Relaxed structures from a DFT study of interstitial Co in Ta3N5 (Cmcm)

They can include metastable forms and reference structures, such as a clean host or a free molecule. Learned potentials proposed many of the starting structures, and made any amorphous part.

A periodic cell (CoN50Ta30, charge +2, atomic moments summing to 1 μB), relaxed in r2SCAN:
81
Lattice="0 -10.2616 0 0 0 10.2984 -9.6807 -5.1308 0" pbc="T T T"
Ta -0.083 -1.465 0.548
Ta -3.891 -11.648 0.639
Ta -7.741 -11.675 0.657
Ta -5.79 -6.504 0.661
Ta -1.947 -6.534 0.659
N -5.817 -12.254 0.779
N -0.004 -7.154 0.792
N -3.872 -7.126 0.794
N -1.973 -1.996 0.789
N -7.772 -6.932 0.991
N -7.749 -9.795 1.209
N -1.942 -4.676 1.246
N -9.522 -14.96 1.301
N -3.87 -9.806 1.251
N -5.787 -4.654 1.262
Ta -9.678 -13.339 2.609
N -7.739 -12.653 2.608
Ta -7.711 -8.326 2.602
Ta -3.874 -8.293 2.604
N -5.789 -7.656 2.606
N -1.934 -7.568 2.606
Co -8.519 -5.785 2.61
Ta -1.951 -3.151 2.606
Ta -5.788 -3.117 2.606
N -3.879 -2.453 2.607
N -0.022 -2.468 2.6
N -9.512 -14.959 3.914
N -7.757 -9.79 4.008
N -3.86 -9.805 3.962
N -5.779 -4.654 3.951
N -1.943 -4.676 3.969
N -7.777 -6.923 4.211
N -5.817 -12.253 4.429
N -0.005 -7.155 4.422
N -3.874 -7.126 4.416
N -1.971 -1.996 4.421
Ta -7.742 -11.673 4.557
Ta -3.891 -11.648 4.574
Ta -5.793 -6.502 4.551
Ta -1.951 -6.534 4.556
Ta -0.083 -1.461 4.676
Ta -7.741 -8.981 5.844
Ta -3.894 -8.915 5.796
Ta -0.002 -8.906 5.806
Ta -5.802 -3.779 5.803
Ta -1.955 -3.816 5.813
N -7.743 -13.424 5.938
N -9.663 -8.292 5.919
N -5.845 -8.29 5.911
N -1.942 -8.328 5.933
N -3.869 -3.194 5.951
N -7.744 -10.778 6.438
N -3.907 -10.766 6.409
N -1.918 -5.655 6.415
N -5.827 -5.634 6.397
N -0.086 -0.49 6.426
N -5.804 -12.99 7.755
Ta -7.731 -12.344 7.756
Ta -3.862 -12.3 7.757
N -3.893 -7.857 7.757
N -0.003 -7.929 7.753
N -7.758 -7.843 7.759
Ta -5.825 -7.155 7.756
Ta -1.949 -7.199 7.757
N -1.925 -2.739 7.756
Ta -0.005 -2.032 7.762
N -7.759 -10.781 9.076
N -3.899 -10.765 9.101
N -1.923 -5.655 9.095
N -5.82 -5.636 9.113
N -0.082 -0.492 9.088
N -7.744 -13.431 9.572
N -9.665 -8.293 9.596
N -5.845 -8.294 9.602
N -1.94 -8.327 9.583
N -3.872 -3.195 9.563
Ta -7.742 -8.981 9.665
Ta -3.895 -8.912 9.712
Ta -0.002 -8.908 9.713
Ta -5.806 -3.783 9.709
Ta -1.963 -3.817 9.699

A periodic cell (CoN50Ta30, charge +2, atomic moments summing to 1 μB), relaxed in r2SCAN:
81
Lattice="0 -10.2616 0 0 0 10.2984 -9.6807 -5.1308 0" pbc="T T T"
N -5.815 -12.178 0.635
Ta -9.667 -6.513 0.608
Ta -1.951 -6.518 0.612
Ta -7.8 -11.658 0.682
Ta -3.818 -11.663 0.679
N -7.713 -7.144 0.724
N -3.917 -7.142 0.72
N -0.028 -7.122 0.748
Ta -5.807 -6.434 0.728
N -1.915 -1.99 0.752
N -9.664 -14.93 1.22
N -7.827 -9.804 1.24
N -3.811 -9.804 1.237
N -1.966 -4.669 1.219
N -5.805 -4.605 1.23
N -7.747 -12.696 2.542
N -3.884 -2.431 2.543
Ta -7.769 -8.272 2.581
Ta -3.874 -8.274 2.575
Ta -0.028 -8.271 2.569
N -5.815 -7.558 2.591
N -1.952 -7.585 2.558
Ta -5.822 -3.089 2.576
Ta -1.932 -3.14 2.571
N 0 -2.454 2.562
N -7.723 -9.787 3.929
N -3.89 -9.786 3.928
N -0.001 -9.792 3.917
N -1.931 -4.662 3.914
N -5.816 -4.648 3.9
N -9.675 -12.249 4.371
N -5.815 -12.236 4.372
N -7.755 -7.112 4.381
N -3.872 -7.112 4.378
N -1.954 -1.989 4.377
Ta -7.758 -11.623 4.547
Ta -3.869 -11.624 4.543
Ta -5.811 -6.554 4.521
Ta -1.933 -6.509 4.525
Ta -0.011 -1.381 4.524
Ta -5.814 -3.783 5.657
Ta -7.764 -8.889 5.772
Ta -3.859 -8.891 5.768
Ta -0.008 -8.912 5.761
Ta -1.934 -3.779 5.763
N -7.72 -13.445 5.94
N -5.809 -8.27 5.886
N -1.937 -8.302 5.897
N -3.901 -3.183 5.936
N -0.001 -3.171 5.894
N -7.792 -10.748 6.369
N -3.846 -10.748 6.367
N -5.809 -5.603 6.375
N -1.937 -5.627 6.359
N -0.017 -0.495 6.36
Ta -7.801 -12.304 7.704
N -0.03 -7.868 7.71
N -7.74 -7.823 7.726
N -3.881 -7.816 7.731
Ta -9.673 -7.154 7.715
Ta -1.938 -7.152 7.718
Ta -5.803 -7.128 7.668
N -1.909 -2.743 7.701
Ta -3.81 -2.044 7.698
N -5.809 -12.65 7.884
N -7.788 -10.761 9.067
Co -5.809 -10.798 9.059
N -3.83 -10.759 9.061
N -5.816 -5.707 9.146
N -1.937 -5.634 9.068
N -0.005 -0.505 9.068
N -5.815 -8.749 9.399
N -7.751 -13.459 9.518
N -1.92 -8.296 9.529
N -3.869 -3.184 9.521
N -0.026 -3.165 9.524
Ta -5.816 -3.773 9.641
Ta -7.801 -8.88 9.7
Ta -3.834 -8.885 9.696
Ta -0.005 -8.918 9.668
Ta -1.947 -3.788 9.672

A periodic cell (CoN100Ta60, charge +3), relaxed in r2SCAN:
161
Lattice="5.8084 -5.1308 10.2984 5.8084 -5.1308 -10.2984 13.553 5.1308 0" pbc="T T T"
Ta 15.478 -1.362 -9.673
N 13.545 -1.967 -9.535
N 5.831 -4.66 -9.067
Ta 9.688 -3.109 -7.715
Ta 13.548 -3.106 -7.717
N 11.619 -2.403 -7.722
N 15.482 -2.411 -7.715
N 5.814 -4.657 -6.365
N 9.691 -4.643 -6.372
N 13.557 -4.643 -6.369
N 15.52 0.476 -6.361
N 9.69 -1.97 -5.902
N 13.556 -1.97 -5.902
N 17.432 -1.966 -5.91
N 21.305 -1.986 -5.928
Ta 9.68 -6.489 -5.761
Ta 7.753 -1.375 -5.766
Ta 11.622 -1.371 -5.755
Ta 15.49 -1.383 -5.756
Ta 19.368 -1.381 -5.763
Ta 5.826 -3.762 -4.547
Ta 9.697 -3.759 -4.527
Ta 13.564 -3.763 -4.528
Ta 17.427 -3.772 -4.537
Ta 15.486 1.371 -4.54
N 3.877 -3.177 -4.376
N 7.757 -3.158 -4.38
N 11.635 -3.15 -4.381
N 15.502 -3.142 -4.37
N 19.355 -3.144 -4.371
N 13.549 1.978 -4.388
N 9.688 -5.614 -3.926
N 13.55 -5.619 -3.929
N 7.772 -0.476 -3.924
N 11.625 -0.467 -3.923
N 15.44 -0.469 -3.9
N 19.42 -0.477 -3.908
N 11.624 -7.851 -2.582
Ta 9.691 -7.152 -2.578
Ta 13.559 -7.156 -2.581
N 5.824 -2.666 -2.562
N 9.704 -2.69 -2.579
N 13.582 -2.66 -2.561
N 17.43 -2.726 -2.561
N 21.284 -2.668 -2.567
Ta 3.876 -1.986 -2.61
Ta 7.801 -1.989 -2.593
Ta 11.638 -1.999 -2.574
Ta 15.515 -1.985 -2.571
Ta 19.349 -1.991 -2.577
N 11.591 2.444 -2.584
N 15.473 2.466 -2.562
Ta 13.502 3.141 -2.593
N 9.734 -5.623 -1.23
N 13.579 -5.613 -1.234
N 17.423 -5.602 -1.236
N 21.275 -5.601 -1.231
N 3.877 -0.526 -1.202
N 7.755 -0.486 -1.211
N 11.572 -0.476 -1.221
N 15.795 -0.452 -1.166
N 19.058 -0.455 -1.17
N 9.69 -8.295 -0.767
N 13.562 -8.294 -0.763
N 7.795 -3.199 -0.778
N 11.636 -3.148 -0.766
N 13.497 1.934 -0.779
N 9.654 1.998 -0.762
Ta 17.43 -3.763 -0.658
Ta 5.882 -3.656 -0.716
N 3.87 -3.263 -0.743
N 15.487 -3.11 -0.707
N 19.374 -3.111 -0.71
Ta 15.414 1.476 -0.709
Ta 11.628 -8.899 -0.625
Ta 9.726 -3.775 -0.622
Ta 13.554 -3.773 -0.632
Ta 21.315 -3.764 -0.632
Ta 7.727 1.373 -0.616
Ta 11.563 1.369 -0.611
Co 17.425 0.001 0.001
Ta 9.735 -6.499 0.612
Ta 13.571 -6.503 0.617
Ta 17.425 -6.488 0.626
Ta 7.744 -1.357 0.632
Ta 11.572 -1.355 0.623
Ta 13.536 3.765 0.632
N 5.811 -2.02 0.708
N 17.428 -1.867 0.745
Ta 15.416 -1.474 0.716
Ta 19.437 -1.475 0.709
Ta 3.868 -1.368 0.659
N 15.477 3.111 0.711
N 11.644 -7.129 0.762
N 15.497 -7.121 0.754
N 9.663 -1.982 0.767
N 13.504 -1.931 0.779
N 21.354 -1.933 0.78
N 11.608 3.165 0.768
N 5.501 -4.678 1.167
N 9.726 -4.654 1.221
N 13.543 -4.644 1.211
N 17.422 -4.605 1.202
N 21.315 -4.635 1.217
N 3.875 0.471 1.236
N 7.719 0.483 1.235
N 11.564 0.492 1.23
N 15.796 0.456 1.171
Ta 11.641 -8.256 2.579
N 9.707 -7.574 2.585
N 13.568 -7.554 2.581
Ta 5.783 -3.145 2.571
Ta 9.66 -3.131 2.575
Ta 13.498 -3.142 2.593
Ta 17.422 -3.143 2.61
Ta 21.348 -3.14 2.594
N 7.716 -2.47 2.562
N 15.474 -2.464 2.563
N 19.378 -2.466 2.563
N 3.868 -2.404 2.561
N 11.594 -2.44 2.58
Ta 11.608 2.022 2.579
Ta 15.503 1.991 2.577
N 13.567 2.668 2.568
N 5.859 -4.661 3.9
N 9.673 -4.663 3.923
N 13.526 -4.655 3.925
N 17.423 -4.64 3.925
N 11.61 0.483 3.927
N 15.43 0.478 3.909
N 11.627 -7.112 4.397
N 5.796 -1.989 4.371
N 9.663 -1.98 4.382
N 13.541 -1.973 4.381
N 17.421 -1.953 4.376
N 21.302 -1.977 4.389
Ta 9.691 -6.511 4.521
Ta 7.734 -1.368 4.528
Ta 11.601 -1.372 4.528
Ta 15.472 -1.369 4.547
Ta 19.366 -1.371 4.54
Ta 9.675 -3.759 5.755
Ta 13.545 -3.756 5.767
Ta 5.808 -3.748 5.756
Ta 17.416 -3.75 5.778
Ta 15.483 1.381 5.763
N 3.866 -3.164 5.91
N 7.742 -3.161 5.903
N 11.608 -3.16 5.903
N 15.479 -3.149 5.902
N 9.684 -5.621 6.374
N 11.607 -0.488 6.373
N 15.484 -0.474 6.366
N 19.331 -0.476 6.362
N 9.679 -2.727 7.723
N 13.539 -2.707 7.718
Ta 11.61 -2.021 7.716
Ta 15.466 -2.005 7.72
N 19.345 -0.495 9.082
N 11.61 -3.141 9.545
Ta 9.682 -3.774 9.673

A periodic cell (CoN100Ta60, charge +1, atomic moments summing to 1.9 μB), relaxed in r2SCAN:
161
Lattice="5.8084 -5.1308 10.2984 5.8084 -5.1308 -10.2984 13.553 5.1308 0" pbc="T T T"
Ta 15.485 -1.375 -9.682
N 13.548 -1.973 -9.54
N 5.804 -4.651 -9.074
Ta 9.68 -3.126 -7.725
Ta 13.547 -3.118 -7.726
N 11.614 -2.429 -7.725
N 15.48 -2.428 -7.723
N 5.8 -4.652 -6.374
N 9.682 -4.668 -6.38
N 13.562 -4.653 -6.376
N 15.491 0.476 -6.375
N 9.681 -1.992 -5.906
N 13.549 -1.977 -5.908
N 17.417 -1.978 -5.904
N 21.298 -1.962 -5.927
Ta 7.744 -1.378 -5.77
Ta 11.618 -1.374 -5.769
Ta 15.484 -1.377 -5.768
Ta 19.344 -1.372 -5.766
Ta 9.682 -6.502 -5.732
Ta 5.81 -3.77 -4.538
Ta 9.685 -3.757 -4.538
Ta 13.556 -3.769 -4.53
Ta 17.428 -3.77 -4.534
Ta 15.492 1.36 -4.539
N 3.874 -3.168 -4.384
N 7.743 -3.171 -4.385
N 11.619 -3.167 -4.393
N 15.491 -3.167 -4.391
N 19.365 -3.163 -4.394
N 13.558 1.968 -4.388
N 9.683 -5.629 -3.937
N 13.565 -5.621 -3.921
N 7.757 -0.491 -3.927
N 11.623 -0.486 -3.928
N 15.491 -0.488 -3.926
N 19.356 -0.488 -3.924
N 11.624 -7.843 -2.577
Ta 9.688 -7.167 -2.567
Ta 13.562 -7.162 -2.576
N 5.808 -2.706 -2.558
N 9.688 -2.71 -2.586
N 13.556 -2.713 -2.578
N 17.429 -2.705 -2.575
N 21.303 -2.715 -2.577
Ta 3.876 -2.01 -2.582
Ta 7.764 -2.017 -2.578
Ta 11.626 -2.022 -2.578
Ta 15.49 -2.025 -2.586
Ta 19.37 -2.026 -2.585
N 11.615 2.427 -2.582
N 15.495 2.423 -2.557
Ta 13.543 3.111 -2.577
N 9.694 -5.627 -1.231
N 13.56 -5.629 -1.227
N 17.424 -5.617 -1.231
N 21.297 -5.621 -1.231
N 3.879 -0.508 -1.216
N 7.755 -0.485 -1.229
N 11.611 -0.491 -1.228
N 15.451 -0.493 -1.236
N 19.406 -0.493 -1.236
N 9.687 -8.301 -0.766
N 13.56 -8.305 -0.762
N 7.772 -3.16 -0.766
N 11.623 -3.172 -0.771
N 15.49 -3.165 -0.758
N 19.366 -3.164 -0.756
N 9.675 1.969 -0.767
N 13.529 1.971 -0.764
Ta 5.853 -3.767 -0.662
N 3.874 -3.245 -0.689
Ta 15.45 1.364 -0.662
Ta 11.625 -8.901 -0.62
Ta 9.697 -3.774 -0.621
Ta 13.551 -3.78 -0.624
Ta 17.427 -3.774 -0.637
Ta 21.307 -3.776 -0.623
Ta 7.744 1.367 -0.621
Ta 11.603 1.362 -0.617
Ta 9.694 -6.508 0.616
Ta 13.558 -6.51 0.62
Ta 17.426 -6.503 0.62
Ta 3.874 -1.38 0.615
Ta 7.755 -1.366 0.615
Ta 11.61 -1.375 0.614
Ta 15.461 -1.412 0.6
Ta 19.392 -1.411 0.6
Ta 13.542 3.761 0.616
N 11.624 -7.111 0.759
N 15.493 -7.123 0.756
N 5.829 -1.966 0.761
N 9.692 -1.987 0.757
N 13.542 -1.989 0.759
N 21.317 -1.984 0.759
N 17.428 -1.929 0.757
N 11.604 3.149 0.756
N 15.473 3.164 0.762
N 5.86 -4.669 1.238
N 9.693 -4.658 1.224
N 13.557 -4.66 1.222
N 21.3 -4.654 1.222
N 17.423 -4.639 1.212
N 3.875 0.465 1.231
N 7.75 0.483 1.224
N 11.605 0.475 1.224
N 15.441 0.461 1.238
Co 17.427 0.798 1.179
N 3.874 -2.598 2.513
Ta 11.618 -8.252 2.572
N 9.685 -7.565 2.578
N 13.556 -7.57 2.575
Ta 5.861 -3.095 2.6
Ta 9.697 -3.124 2.573
Ta 13.551 -3.128 2.578
Ta 17.425 -3.122 2.579
Ta 21.301 -3.124 2.576
N 7.784 -2.414 2.578
N 11.622 -2.436 2.578
N 15.489 -2.441 2.568
N 19.366 -2.439 2.567
Ta 11.597 2.011 2.57
Ta 15.439 2.035 2.6
N 13.516 2.717 2.577
N 5.836 -4.652 3.926
N 9.684 -4.661 3.931
N 13.552 -4.66 3.921
N 17.423 -4.652 3.918
N 11.614 0.476 3.924
N 15.467 0.479 3.926
N 11.62 -7.11 4.39
N 5.812 -1.964 4.374
N 9.691 -1.984 4.4
N 13.556 -1.983 4.389
N 17.428 -1.97 4.382
N 21.301 -1.98 4.388
Ta 9.683 -6.514 4.525
Ta 7.763 -1.368 4.535
Ta 11.62 -1.374 4.532
Ta 15.486 -1.375 4.529
Ta 19.367 -1.374 4.529
Ta 5.816 -3.772 5.771
Ta 9.686 -3.773 5.769
Ta 13.558 -3.769 5.765
Ta 17.428 -3.766 5.765
Ta 15.492 1.358 5.77
N 3.876 -3.173 5.907
N 7.75 -3.168 5.908
N 11.62 -3.173 5.911
N 15.493 -3.164 5.904
N 9.683 -5.633 6.387
N 11.623 -0.491 6.375
N 15.492 -0.489 6.372
N 19.359 -0.488 6.374
N 9.685 -2.723 7.725
N 13.553 -2.709 7.719
Ta 11.622 -2.029 7.718
Ta 15.489 -2.025 7.719
N 19.356 -0.488 9.069
N 11.617 -3.16 9.538
Ta 9.686 -3.768 9.684

A periodic cell (CoN100Ta60, charge -1), relaxed in r2SCAN:
161
Lattice="5.8084 -5.1308 10.2984 5.8084 -5.1308 -10.2984 13.553 5.1308 0" pbc="T T T"
Ta 15.483 -1.384 -9.687
N 13.55 -1.991 -9.545
N 5.784 -4.654 -9.083
Ta 9.673 -3.144 -7.746
Ta 13.55 -3.133 -7.733
N 11.612 -2.461 -7.729
N 15.48 -2.44 -7.726
N 5.802 -4.66 -6.385
N 9.679 -4.68 -6.39
N 13.56 -4.667 -6.382
N 15.478 0.47 -6.386
N 9.678 -2.001 -5.916
N 13.548 -1.988 -5.916
N 17.415 -1.989 -5.908
N 21.294 -1.975 -5.913
Ta 9.68 -6.515 -5.761
Ta 7.744 -1.388 -5.779
Ta 11.614 -1.395 -5.775
Ta 15.483 -1.383 -5.776
Ta 19.35 -1.383 -5.781
Ta 5.806 -3.78 -4.544
Ta 9.682 -3.78 -4.548
Ta 13.556 -3.783 -4.537
Ta 17.426 -3.784 -4.537
Ta 15.491 1.351 -4.546
N 3.871 -3.18 -4.394
N 7.746 -3.184 -4.397
N 11.617 -3.184 -4.401
N 15.489 -3.18 -4.4
N 19.361 -3.175 -4.399
N 13.554 1.953 -4.394
N 9.68 -5.645 -3.945
N 13.565 -5.632 -3.928
N 7.751 -0.505 -3.936
N 11.617 -0.504 -3.933
N 15.495 -0.499 -3.933
N 19.345 -0.497 -3.933
N 11.619 -7.844 -2.58
Ta 9.683 -7.173 -2.576
Ta 13.563 -7.169 -2.58
N 5.816 -2.711 -2.58
N 9.691 -2.727 -2.593
N 13.555 -2.725 -2.588
N 17.426 -2.733 -2.59
N 21.299 -2.72 -2.585
Ta 3.875 -2.031 -2.568
Ta 7.759 -2.036 -2.58
Ta 11.626 -2.035 -2.582
Ta 15.492 -2.038 -2.582
Ta 19.364 -2.037 -2.583
N 11.614 2.411 -2.587
N 15.486 2.417 -2.578
Ta 13.548 3.098 -2.576
N 3.87 -0.502 -1.254
N 17.426 -5.655 -1.231
N 9.679 -5.631 -1.237
N 13.557 -5.632 -1.23
N 21.295 -5.627 -1.231
N 7.775 -0.497 -1.241
N 11.626 -0.501 -1.235
N 15.462 -0.507 -1.246
N 19.391 -0.504 -1.247
N 9.675 -8.305 -0.768
N 13.552 -8.313 -0.767
N 7.774 -3.161 -0.764
N 11.628 -3.177 -0.773
N 15.492 -3.189 -0.78
N 19.359 -3.185 -0.779
N 9.679 1.958 -0.771
N 13.528 1.972 -0.761
Ta 5.827 -3.778 -0.659
N 3.874 -3.235 -0.716
Ta 15.475 1.353 -0.66
Ta 11.613 -8.904 -0.624
Ta 9.691 -3.776 -0.624
Ta 13.561 -3.778 -0.623
Ta 17.425 -3.792 -0.637
Ta 21.289 -3.774 -0.622
Ta 7.749 1.351 -0.627
Ta 11.614 1.354 -0.621
Ta 9.665 -6.514 0.608
Ta 13.548 -6.517 0.61
Ta 17.424 -6.529 0.609
Ta 3.875 -1.416 0.58
Ta 7.766 -1.385 0.608
Ta 11.638 -1.386 0.609
Ta 15.529 -1.376 0.609
Ta 19.321 -1.374 0.609
Ta 13.539 3.751 0.61
N 15.484 -7.121 0.75
N 17.425 -2.08 0.725
N 15.457 3.192 0.749
N 11.61 -7.109 0.753
N 9.713 -1.998 0.754
N 13.576 -1.987 0.753
N 21.279 -1.98 0.752
N 5.843 -1.934 0.75
N 11.593 3.138 0.755
Co 17.428 1.049 1.091
N 5.852 -4.664 1.241
N 9.676 -4.666 1.22
N 13.552 -4.666 1.22
N 17.422 -4.691 1.222
N 21.289 -4.661 1.219
N 3.866 0.458 1.227
N 7.771 0.47 1.215
N 11.624 0.465 1.219
N 15.45 0.464 1.242
N 3.872 -2.583 2.513
Ta 11.606 -8.255 2.561
N 9.672 -7.575 2.564
N 13.548 -7.58 2.566
Ta 17.421 -3.15 2.565
Ta 5.825 -3.118 2.584
Ta 9.689 -3.125 2.565
Ta 13.56 -3.124 2.561
Ta 21.284 -3.121 2.558
N 7.781 -2.418 2.571
N 11.63 -2.444 2.571
N 15.501 -2.443 2.568
N 19.348 -2.44 2.565
Ta 11.608 2.005 2.566
Ta 15.47 2.012 2.583
N 13.518 2.715 2.57
N 5.847 -4.66 3.93
N 9.682 -4.669 3.923
N 13.562 -4.668 3.912
N 17.422 -4.672 3.918
N 11.615 0.463 3.915
N 15.451 0.469 3.929
N 11.614 -7.115 4.38
N 5.812 -1.975 4.386
N 9.693 -1.992 4.392
N 13.56 -1.994 4.382
N 17.425 -1.988 4.384
N 21.292 -1.989 4.379
Ta 9.676 -6.522 4.522
Ta 7.756 -1.388 4.52
Ta 11.623 -1.386 4.525
Ta 15.49 -1.381 4.528
Ta 19.358 -1.381 4.529
Ta 5.814 -3.782 5.763
Ta 9.685 -3.786 5.765
Ta 13.559 -3.784 5.756
Ta 17.427 -3.782 5.761
Ta 15.486 1.349 5.763
N 3.874 -3.185 5.907
N 7.751 -3.179 5.907
N 11.621 -3.189 5.903
N 15.492 -3.179 5.903
N 9.677 -5.646 6.373
N 11.627 -0.507 6.369
N 15.499 -0.5 6.375
N 19.352 -0.499 6.374
N 9.683 -2.721 7.717
N 13.556 -2.722 7.714
Ta 11.62 -2.048 7.719
Ta 15.491 -2.035 7.719
N 19.343 -0.489 9.061
N 11.615 -3.204 9.527
Ta 9.68 -3.792 9.693

A periodic cell (CoN100Ta60, atomic moments summing to 1.1 μB), relaxed in r2SCAN:
161
Lattice="5.8084 -5.1308 10.2984 5.8084 -5.1308 -10.2984 13.553 5.1308 0" pbc="T T T"
Ta 15.484 -1.381 -9.69
N 13.55 -1.99 -9.547
N 5.791 -4.654 -9.079
Ta 9.674 -3.138 -7.737
Ta 13.549 -3.129 -7.732
N 11.612 -2.458 -7.728
N 15.481 -2.435 -7.729
N 5.797 -4.656 -6.381
N 9.677 -4.677 -6.387
N 13.565 -4.662 -6.38
N 15.48 0.473 -6.385
N 9.678 -2 -5.916
N 13.548 -1.987 -5.916
N 17.413 -1.986 -5.909
N 21.292 -1.965 -5.916
Ta 7.743 -1.383 -5.778
Ta 11.615 -1.391 -5.773
Ta 15.483 -1.381 -5.775
Ta 19.342 -1.377 -5.773
Ta 9.68 -6.511 -5.745
Ta 5.805 -3.776 -4.544
Ta 9.681 -3.773 -4.545
Ta 13.557 -3.777 -4.535
Ta 17.426 -3.781 -4.536
Ta 15.491 1.353 -4.548
N 3.871 -3.173 -4.391
N 7.743 -3.18 -4.392
N 11.616 -3.18 -4.398
N 15.489 -3.176 -4.399
N 19.361 -3.171 -4.4
N 13.557 1.96 -4.391
N 9.68 -5.639 -3.939
N 13.568 -5.627 -3.924
N 7.753 -0.5 -3.933
N 11.62 -0.5 -3.931
N 15.496 -0.496 -3.934
N 19.343 -0.493 -3.93
N 11.62 -7.844 -2.58
Ta 9.683 -7.171 -2.57
Ta 13.562 -7.166 -2.578
N 5.809 -2.713 -2.566
N 9.689 -2.722 -2.59
N 13.556 -2.723 -2.586
N 17.427 -2.732 -2.59
N 21.301 -2.721 -2.585
Ta 3.875 -2.022 -2.579
Ta 7.762 -2.03 -2.582
Ta 11.629 -2.032 -2.581
Ta 15.494 -2.035 -2.587
Ta 19.364 -2.034 -2.586
N 11.617 2.42 -2.585
N 15.493 2.417 -2.565
Ta 13.548 3.105 -2.58
N 9.685 -5.63 -1.235
N 13.56 -5.631 -1.23
N 17.427 -5.65 -1.232
N 21.293 -5.625 -1.233
N 3.871 -0.51 -1.232
N 7.77 -0.497 -1.237
N 11.623 -0.498 -1.234
N 15.459 -0.502 -1.249
N 19.396 -0.5 -1.249
N 9.677 -8.303 -0.765
N 13.554 -8.31 -0.767
N 7.768 -3.171 -0.767
N 11.628 -3.177 -0.771
N 15.494 -3.179 -0.775
N 19.359 -3.178 -0.774
N 9.679 1.959 -0.773
N 13.535 1.964 -0.766
Ta 5.842 -3.776 -0.66
N 3.874 -3.233 -0.699
Ta 15.459 1.354 -0.66
Ta 11.616 -8.902 -0.624
Ta 9.697 -3.777 -0.624
Ta 13.561 -3.778 -0.624
Ta 17.426 -3.792 -0.633
Ta 21.293 -3.774 -0.623
Ta 7.748 1.353 -0.628
Ta 11.608 1.354 -0.623
Ta 9.669 -6.512 0.612
Ta 13.55 -6.515 0.612
Ta 17.424 -6.527 0.61
Ta 3.874 -1.397 0.6
Ta 7.765 -1.378 0.611
Ta 11.634 -1.382 0.61
Ta 15.522 -1.386 0.598
Ta 19.33 -1.383 0.598
Ta 13.539 3.757 0.612
N 17.427 -2.067 0.737
N 9.705 -1.993 0.749
N 11.6 3.143 0.748
N 11.613 -7.11 0.753
N 15.486 -7.13 0.75
N 5.834 -1.956 0.755
N 13.571 -1.985 0.753
N 21.285 -1.98 0.752
N 15.467 3.173 0.756
N 5.848 -4.66 1.239
N 9.681 -4.663 1.22
N 13.558 -4.664 1.22
N 17.419 -4.69 1.224
N 21.291 -4.659 1.219
N 3.868 0.457 1.226
N 7.763 0.471 1.218
N 11.618 0.469 1.218
N 15.454 0.469 1.238
Co 17.428 0.907 1.166
N 3.873 -2.586 2.522
Ta 11.608 -8.252 2.564
N 9.674 -7.57 2.566
N 13.55 -7.576 2.568
Ta 17.423 -3.152 2.566
Ta 5.847 -3.091 2.593
Ta 9.696 -3.124 2.566
Ta 13.562 -3.123 2.562
Ta 21.285 -3.12 2.559
N 7.788 -2.412 2.574
N 11.629 -2.441 2.569
N 15.501 -2.44 2.565
N 19.351 -2.438 2.564
Ta 11.601 2.007 2.566
Ta 15.45 2.039 2.592
N 13.512 2.72 2.572
N 5.828 -4.653 3.922
N 9.683 -4.665 3.925
N 13.561 -4.665 3.913
N 17.424 -4.67 3.921
N 11.616 0.468 3.915
N 15.473 0.477 3.92
N 11.614 -7.112 4.382
N 5.816 -1.966 4.384
N 9.696 -1.99 4.394
N 13.562 -1.989 4.381
N 17.428 -1.984 4.383
N 21.294 -1.984 4.379
Ta 9.676 -6.518 4.52
Ta 7.765 -1.379 4.529
Ta 11.626 -1.381 4.525
Ta 15.493 -1.378 4.522
Ta 19.359 -1.377 4.524
Ta 5.816 -3.775 5.764
Ta 9.688 -3.779 5.765
Ta 13.561 -3.779 5.756
Ta 17.429 -3.778 5.762
Ta 15.488 1.354 5.764
N 3.875 -3.178 5.903
N 7.752 -3.175 5.906
N 11.624 -3.185 5.903
N 15.495 -3.173 5.902
N 9.68 -5.64 6.378
N 11.627 -0.504 6.368
N 15.493 -0.495 6.369
N 19.361 -0.493 6.37
N 9.684 -2.726 7.721
N 13.557 -2.719 7.715
Ta 11.623 -2.043 7.717
Ta 15.492 -2.03 7.716
N 19.348 -0.49 9.065
N 11.616 -3.2 9.526
Ta 9.681 -3.783 9.684
